Crystal record: Sc2Te (P63/mmc)

This crystal was built from Sc2Se (P63/mmc) by replacing Se by Te.

How was it computed?
Structure relaxed by r2SCAN in our DFT code. Relaxed separately: PBEsol (our DFT code).

Computing times, on virtual CPUs of a shared Intel Xeon server
Method | k-points | One run
r2SCAN (our DFT code) | 12×12×3 | 61 s on 1 CPU
PBEsol (our DFT code) | 12×12×3 | 38 s on 1 CPU
r2SCAN+rVV10 (VASP) | 12×12×3 | not given
rMS-RPBEl (VASP) | 12×12×3 | not given
HSE06 (our DFT code) | 10×10×3 | 84 s on 6 CPUs
One run is the wall time to compute the 6-atom cell from scratch, at fixed geometry with those k-points, plus any analysis of its bands, orbitals and charges, which differs between methods.

The plasma energy is the unscreened one, from the bands' slopes on the Fermi surface, which was sampled on a fine grid of its own, and not on the k-mesh. It is not the plasmon's energy, which is shifted by transitions between bands. Among metals that have been measured, Drude fits to optical data mostly come within 10% of such values for simple and noble metals. They are up to about 40% lower for transition metals and their compounds, and lower still for strongly correlated ones. The mean over directions is a root mean square. The product ρλ of resistivity and mean free path follows from the Fermi surface alone, which was sampled on a fine grid of its own, and not on the k-mesh. It assumes one mean free path λ for all electrons, and gives neither ρ nor λ by itself. The smaller it is, the less resistivity a thin film's or wire's surfaces add. As a guide to real films it is rough: among metals that have been measured, fits to resistivity against thickness match it for some, and are larger for most, at times tenfold. The mean over directions is a harmonic one.

Where are the atoms?
The crystal is hexagonal, P63/mmc (No. 194), with a = 3.767 Å, c = 12.881 Å. Its sites are Sc 4f (1/3, 2/3, 0.0985); Te 2b (0, 0, 1/4).

What is known of its stability?
At 0 K, r2SCAN finds an imaginary vibration in a supercell of 192 atoms, which may only come from too few k-points, though PBEsol finds no imaginary vibration in a supercell of 192 atoms.

What does the calculation predict?
Formation energy (eV/atom): r2SCAN gives −0.731, PBEsol gives −0.652
Volume per atom (Å³): r2SCAN gives 26.38, PBEsol gives 25.11
Drude plasma energy (mean over directions), in eV: r2SCAN gives 2.65, PBEsol gives 2.41
Resistivity times mean free path, ρλ (mean over directions), in 10⁻¹⁶ Ω m²: r2SCAN gives 12.6, PBEsol gives 13.7

It has no band gap in r2SCAN, and the states at the Fermi level are mainly Sc d. It has none in HSE06 either.